Relaxed structures: CdHgZnTe3

In CdHgZnTe3, one Zn atom in 8 (site 2 of 2) was replaced by Ga or In. All runs used one cell of 48 atoms, in which the atoms and the lattice relaxed.

CdHgZnTe3 (P3m1), relaxed in r2SCAN+D4:
{"group": "P3m1", "cell": {"a": 4.513, "c": 22.185}, "sites": [["Cd", "1b", "1/3", "2/3", 0.5007], ["Cd", "1c", "2/3", "1/3", 0.6742], ["Hg", "1a", 0, 0, 0.328], ["Hg", "1b", "1/3", "2/3", 0.0015], ["Te", "1a", 0, 0, 0.4546], ["Te", "1a", 0, 0, 0.9545], ["Te", "1b", "1/3", "2/3", 0.1284], ["Te", "1b", "1/3", "2/3", 0.6275], ["Te", "1c", "2/3", "1/3", 0.2813], ["Te", "1c", "2/3", "1/3", 0.8013], ["Zn", "1a", 0, 0, 0.8358], ["Zn", "1c", "2/3", "1/3", 0.1624]]}

Ga substituting for Zn (site 2 of 2) in CdHgZnTe3 (P3m1), 1 in 8, spin-polarized, relaxed in r2SCAN:
{"group": "P3m1", "cell": {"a": 9.107, "c": 22.265}, "sites": [["Cd", "1b", "1/3", "2/3", 0.3262], ["Cd", "1c", "2/3", "1/3", 0.5014], ["Cd", "3d", 0.1666, 0.3332, 0.4997], ["Cd", "3d", 0.3348, 0.1674, 0.3275], ["Ga", "1a", 0, 0, 0.1674], ["Hg", "1a", 0, 0, 0.6722], ["Hg", "1c", "2/3", "1/3", 0.9978], ["Hg", "3d", 0.0003, 0.5001, 0.6725], ["Hg", "3d", 0.1676, 0.3352, 0.998], ["Te", "1a", 0, 0, 0.0453], ["Te", "1a", 0, 0, 0.5448], ["Te", "1b", "1/3", "2/3", 0.1986], ["Te", "1b", "1/3", "2/3", 0.7184], ["Te", "1c", "2/3", "1/3", 0.374], ["Te", "1c", "2/3", "1/3", 0.871], ["Te", "3d", 0.0009, 0.5005, 0.5452], ["Te", "3d", 0.1665, 0.333, 0.8711], ["Te", "3d", 0.1668, 0.3336, 0.3721], ["Te", "3d", 0.3333, 0.1666, 0.718], ["Te", "3d", 0.3446, 0.1723, 0.1997], ["Te", "3d", 0.5002, 0.0004, 0.0448], ["Zn", "1b", "1/3", "2/3", 0.8372], ["Zn", "3d", 0.0018, 0.5009, 0.1631], ["Zn", "3d", 0.3334, 0.1667, 0.8368]]}

Ga substituting for Zn (site 2 of 2) in CdHgZnTe3 (P3m1), 1 in 8, spin-polarized, relaxed in PBEsol:
{"group": "P3m1", "cell": {"a": 9.027, "c": 22.047}, "sites": [["Cd", "1b", "1/3", "2/3", 0.3264], ["Cd", "1c", "2/3", "1/3", 0.5011], ["Cd", "3d", 0.1665, 0.3331, 0.4996], ["Cd", "3d", 0.3346, 0.1673, 0.3276], ["Ga", "1a", 0, 0, 0.1674], ["Hg", "1a", 0, 0, 0.6722], ["Hg", "1c", "2/3", "1/3", 0.9979], ["Hg", "3d", 0.0003, 0.5002, 0.6723], ["Hg", "3d", 0.1676, 0.3352, 0.998], ["Te", "1a", 0, 0, 0.0447], ["Te", "1a", 0, 0, 0.5448], ["Te", "1b", "1/3", "2/3", 0.1988], ["Te", "1b", "1/3", "2/3", 0.7181], ["Te", "1c", "2/3", "1/3", 0.3738], ["Te", "1c", "2/3", "1/3", 0.871], ["Te", "3d", 0.0008, 0.5004, 0.545], ["Te", "3d", 0.1666, 0.3331, 0.8709], ["Te", "3d", 0.1668, 0.3335, 0.3721], ["Te", "3d", 0.3334, 0.1667, 0.7179], ["Te", "3d", 0.3446, 0.1723, 0.1998], ["Te", "3d", 0.5002, 0.0004, 0.0448], ["Zn", "1b", "1/3", "2/3", 0.8373], ["Zn", "3d", 0.0022, 0.5011, 0.1635], ["Zn", "3d", 0.3335, 0.1667, 0.8371]]}

In substituting for Zn (site 2 of 2) in CdHgZnTe3 (P3m1), 1 in 8, relaxed in r2SCAN:
{"group": "P3m1", "cell": {"a": 9.143, "c": 22.27}, "sites": [["Cd", "1b", "1/3", "2/3", 0.3266], ["Cd", "1c", "2/3", "1/3", 0.5036], ["Cd", "3d", 0.1666, 0.3331, 0.5006], ["Cd", "3d", 0.3358, 0.1679, 0.3298], ["Hg", "1a", 0, 0, 0.6731], ["Hg", "1c", "2/3", "1/3", 0.9968], ["Hg", "3d", 0.0001, 0.5, 0.6733], ["Hg", "3d", 0.1702, 0.3404, 0.9964], ["In", "1a", 0, 0, 0.1655], ["Te", "1a", 0, 0, 0.0376], ["Te", "1a", 0, 0, 0.545], ["Te", "1b", "1/3", "2/3", 0.1987], ["Te", "1b", "1/3", "2/3", 0.7177], ["Te", "1c", "2/3", "1/3", 0.376], ["Te", "1c", "2/3", "1/3", 0.87], ["Te", "3d", 0.0014, 0.5007, 0.5456], ["Te", "3d", 0.167, 0.3341, 0.8695], ["Te", "3d", 0.1671, 0.3341, 0.3725], ["Te", "3d", 0.3334, 0.1667, 0.7181], ["Te", "3d", 0.3544, 0.1772, 0.2016], ["Te", "3d", 0.5004, 0.0009, 0.0442], ["Zn", "1b", "1/3", "2/3", 0.8366], ["Zn", "3d", 0.0037, 0.5018, 0.1621], ["Zn", "3d", 0.3333, 0.1667, 0.8373]]}

In substituting for Zn (site 2 of 2) in CdHgZnTe3 (P3m1), 1 in 8, relaxed in PBEsol:
{"group": "P3m1", "cell": {"a": 9.059, "c": 22.043}, "sites": [["Cd", "1b", "1/3", "2/3", 0.3269], ["Cd", "1c", "2/3", "1/3", 0.5031], ["Cd", "3d", 0.1666, 0.3332, 0.5006], ["Cd", "3d", 0.3353, 0.1676, 0.3299], ["Hg", "1a", 0, 0, 0.6729], ["Hg", "1c", "2/3", "1/3", 0.9964], ["Hg", "3d", 0, 0.5, 0.6732], ["Hg", "3d", 0.1704, 0.3408, 0.9965], ["In", "1a", 0, 0, 0.1653], ["Te", "1a", 0, 0, 0.037], ["Te", "1a", 0, 0, 0.545], ["Te", "1b", "1/3", "2/3", 0.199], ["Te", "1b", "1/3", "2/3", 0.7177], ["Te", "1c", "2/3", "1/3", 0.3755], ["Te", "1c", "2/3", "1/3", 0.8695], ["Te", "3d", 0.0012, 0.5006, 0.5455], ["Te", "3d", 0.167, 0.334, 0.8695], ["Te", "3d", 0.1671, 0.3341, 0.3726], ["Te", "3d", 0.3333, "1/6", 0.718], ["Te", "3d", 0.3545, 0.1772, 0.2017], ["Te", "3d", 0.5007, 0.0015, 0.044], ["Zn", "1b", "1/3", "2/3", 0.837], ["Zn", "3d", 0.0046, 0.5023, 0.1625], ["Zn", "3d", 0.3331, 0.1666, 0.8376]]}

In substituting for Zn (site 2 of 2) in CdHgZnTe3 (P3m1), 1 in 8, relaxed in r2SCAN+D4:
{"group": "P3m1", "cell": {"a": 9.103, "c": 22.173}, "sites": [["Cd", "1b", "1/3", "2/3", 0.3265], ["Cd", "1c", "2/3", "1/3", 0.5037], ["Cd", "3d", 0.1666, 0.3331, 0.5005], ["Cd", "3d", 0.3359, 0.168, 0.3297], ["Hg", "1a", 0, 0, 0.673], ["Hg", "1c", "2/3", "1/3", 0.9966], ["Hg", "3d", 0.0001, 0.5, 0.6733], ["Hg", "3d", 0.1702, 0.3404, 0.9962], ["In", "1a", 0, 0, 0.1658], ["Te", "1a", 0, 0, 0.0377], ["Te", "1a", 0, 0, 0.5451], ["Te", "1b", "1/3", "2/3", 0.1986], ["Te", "1b", "1/3", "2/3", 0.7179], ["Te", "1c", "2/3", "1/3", 0.3761], ["Te", "1c", "2/3", "1/3", 0.8699], ["Te", "3d", 0.0016, 0.5008, 0.5456], ["Te", "3d", 0.167, 0.334, 0.8693], ["Te", "3d", 0.1671, 0.3341, 0.3725], ["Te", "3d", 0.3334, 0.1667, 0.7182], ["Te", "3d", 0.3547, 0.1774, 0.2016], ["Te", "3d", 0.5005, 0.001, 0.0441], ["Zn", "1b", "1/3", "2/3", 0.8368], ["Zn", "3d", 0.0039, 0.502, 0.1621], ["Zn", "3d", 0.3333, 0.1666, 0.8375]]}
